Relaxed structures: HfSnO4

One point defect at a time was put into HfSnO4: O vacancy (next to 1 Hf and 2 Sn); Sn vacancy; Hf vacancy. The perfect cell has 30 atoms. Its lattice was held, and the atoms relaxed.

HfSnO4 (I-4m2), relaxed in BEEF-vdW (VASP):
{"group": "I-4m2", "cell": {"a": 4.002, "c": 10.755}, "sites": [["Hf", "2a", 0, 0, 0], ["O", "4e", 0, 0, 0.1997], ["O", "4f", 0, 0.5, 0.0507], ["Sn", "2c", 0, 0.5, 0.25]]}

A neutral O vacancy (next to 1 Hf and 2 Sn) in HfSnO4 (I-4m2), 30-atom cell, relaxed in r2SCAN (VASP):
29
Lattice="1.9797 -5.9391 5.2919 -1.9797 5.9391 5.2919 -5.9391 -1.9797 -5.2919" pbc="T T T"
O -5.833 -1.974 -3.145
Sn -3.714 -2.001 -2.633
O -3.962 -3.974 -2.097
O -3.936 -0.024 -2.119
O -3.959 -5.939 -0.501
O -3.954 -1.989 -0.479
Hf -3.958 -0.017 0.016
Hf -4.018 -3.962 0.05
Hf -7.86 3.962 0.05
O -2.009 -3.995 0.53
O -1.95 0.035 0.53
O -5.939 0 0.561
O -4.065 -3.965 2.147
O -0.024 -3.98 2.141
O -3.935 0.02 2.141
Sn -2.046 -4.013 2.606
Sn -1.914 0.054 2.606
Sn -5.939 0 2.668
O -1.98 -1.98 3.07
O -5.936 -1.965 3.195
O -2.003 2.004 3.173
O -2.017 -3.974 4.71
O -1.942 0.015 4.71
O -1.985 3.969 4.813
Hf -1.98 -1.98 5.092
Hf -1.981 1.997 5.308
O -3.851 -1.965 5.818
O -0.109 -1.994 5.818
Sn -0.245 -1.958 7.951

A neutral O vacancy (next to 1 Hf and 2 Sn) in HfSnO4 (I-4m2), 30-atom cell, relaxed in PBEsol (VASP):
29
Lattice="1.976 -5.9279 5.3266 -1.976 5.9279 5.3266 -5.9279 -1.976 -5.3266" pbc="T T T"
O -5.818 -1.97 -3.182
Sn -3.709 -1.998 -2.651
O -3.958 -3.967 -2.092
O -3.929 -0.024 -2.115
O -3.952 -5.928 -0.508
O -3.943 -1.986 -0.485
Hf -4.011 -3.955 0.049
Hf -3.95 -0.017 0.016
Hf -7.845 3.955 0.049
O -2.006 -3.989 0.538
O -1.946 0.037 0.538
O -5.928 0 0.569
O -4.062 -3.958 2.145
O -0.025 -3.976 2.136
O -3.927 0.024 2.136
Sn -2.044 -4.007 2.621
Sn -1.908 0.055 2.621
Sn -5.928 0 2.685
O -1.976 -1.976 3.102
O -5.922 -1.961 3.235
O -1.999 2 3.212
O -2.015 -3.968 4.733
O -1.937 0.016 4.733
O -1.984 3.962 4.841
Hf -1.976 -1.976 5.122
Hf -1.978 1.993 5.343
O -3.841 -1.962 5.859
O -0.111 -1.99 5.859
Sn -0.243 -1.954 8.002

A neutral O vacancy (next to 1 Hf and 2 Sn) in HfSnO4 (I-4m2), 30-atom cell, relaxed in BEEF-vdW (VASP):
29
Lattice="2.001 -6.0031 5.3774 -2.001 6.0031 5.3774 -6.0031 -2.001 -5.3774" pbc="T T T"
O -5.894 -1.99 -3.215
Sn -3.755 -2.027 -2.669
O -4.016 -4.022 -2.106
O -3.977 -0.027 -2.134
O -4.002 -6.003 -0.496
O -4.001 -2.012 -0.466
Hf -4.003 -0.018 0.017
Hf -4.067 -4.006 0.057
Hf -7.939 4.006 0.057
O -2.032 -4.041 0.535
O -1.97 0.039 0.535
O -6.003 0 0.568
O -4.111 -4.013 2.162
O -0.023 -4.036 2.155
O -3.979 0.033 2.155
Sn -2.067 -4.066 2.64
Sn -1.935 0.064 2.64
Sn -6.003 0 2.715
O -2.001 -2.001 3.115
O -2.027 2.029 3.244
O -5.989 -1.981 3.271
O -2.04 -4.019 4.777
O -1.962 0.017 4.777
O -2.002 4.013 4.911
Hf -2.001 -2.001 5.141
Hf -2 2.019 5.395
O -3.873 -1.986 5.906
O -0.129 -2.016 5.906
Sn -0.247 -1.975 8.086

A neutral Sn vacancy in HfSnO4 (I-4m2), 30-atom cell, spin-polarized, relaxed in r2SCAN (VASP):
{"group": "I-4", "cell": {"a": 8.853, "c": 10.584}, "sites": [["Hf", "2a", 0, 0, 0], ["Hf", "8g", 0.0928, 0.3078, 0.5033], ["O", "4e", 0, 0, 0.1988], ["O", "4f", 0, 0.5, 0.0297], ["O", "8g", 0.0993, 0.2857, 0.3087], ["O", "8g", 0.101, 0.7998, 0.9507], ["O", "8g", 0.1032, 0.2989, 0.7044], ["O", "8g", 0.1038, 0.806, 0.5573], ["Sn", "8g", 0.0926, 0.7986, 0.7549]]}

A neutral Sn vacancy in HfSnO4 (I-4m2), 30-atom cell, spin-polarized, relaxed in PBEsol (VASP):
{"group": "I-4", "cell": {"a": 8.837, "c": 10.653}, "sites": [["Hf", "2a", 0, 0, 0], ["Hf", "8g", 0.0946, 0.3079, 0.5021], ["O", "4e", 0, 0, 0.1977], ["O", "4f", 0, 0.5, 0.0344], ["O", "8g", 0.0998, 0.7998, 0.9494], ["O", "8g", 0.1017, 0.2996, 0.7022], ["O", "8g", 0.1026, 0.8048, 0.5545], ["O", "8g", 0.1038, 0.2867, 0.3114], ["Sn", "8g", 0.0941, 0.7988, 0.7537]]}

A neutral Sn vacancy in HfSnO4 (I-4m2), 30-atom cell, spin-polarized, relaxed in BEEF-vdW (VASP):
{"group": "I-4", "cell": {"a": 8.949, "c": 10.755}, "sites": [["Hf", "2a", 0, 0, 0], ["Hf", "8g", 0.0944, 0.3085, 0.5024], ["O", "4e", 0, 0, 0.1975], ["O", "4f", 0, 0.5, 0.0288], ["O", "8g", 0.1003, 0.8001, 0.9501], ["O", "8g", 0.1022, 0.2868, 0.3104], ["O", "8g", 0.1025, 0.2991, 0.7023], ["O", "8g", 0.1028, 0.8052, 0.555], ["Sn", "8g", 0.0934, 0.7988, 0.754]]}

A neutral Hf vacancy in HfSnO4 (I-4m2), 30-atom cell, spin-polarized, relaxed in r2SCAN (VASP):
{"group": "I-4", "cell": {"a": 8.853, "c": 10.584}, "sites": [["Hf", "8g", 0.0964, 0.2979, 0.4997], ["O", "4e", 0, 0, 0.2651], ["O", "4f", 0, 0.5, 0.0513], ["O", "8g", 0.089, 0.2958, 0.2964], ["O", "8g", 0.0961, 0.2905, 0.704], ["O", "8g", 0.099, 0.7911, 0.9458], ["O", "8g", 0.1087, 0.7894, 0.5509], ["Sn", "2c", 0, 0.5, 0.25], ["Sn", "8g", 0.1074, 0.7958, 0.7542]]}

A neutral Hf vacancy in HfSnO4 (I-4m2), 30-atom cell, spin-polarized, relaxed in PBEsol (VASP):
{"group": "I-4", "cell": {"a": 8.837, "c": 10.653}, "sites": [["Hf", "8g", 0.0988, 0.2986, 0.4994], ["O", "4e", 0, 0, 0.2746], ["O", "4f", 0, 0.5, 0.0515], ["O", "8g", 0.0965, 0.7902, 0.9431], ["O", "8g", 0.0971, 0.3002, 0.299], ["O", "8g", 0.0992, 0.2932, 0.7018], ["O", "8g", 0.1075, 0.7879, 0.5506], ["Sn", "2c", 0, 0.5, 0.25], ["Sn", "8g", 0.1037, 0.8004, 0.7533]]}

A neutral Hf vacancy in HfSnO4 (I-4m2), 30-atom cell, spin-polarized, relaxed in BEEF-vdW (VASP):
{"group": "I-4", "cell": {"a": 8.949, "c": 10.755}, "sites": [["Hf", "8g", 0.0971, 0.2978, 0.4995], ["O", "4e", 0, 0, 0.2683], ["O", "4f", 0, 0.5, 0.0511], ["O", "8g", 0.0935, 0.2981, 0.2983], ["O", "8g", 0.0966, 0.2923, 0.7025], ["O", "8g", 0.0993, 0.7907, 0.9454], ["O", "8g", 0.108, 0.7898, 0.5499], ["Sn", "2c", 0, 0.5, 0.25], ["Sn", "8g", 0.1056, 0.7982, 0.7548]]}
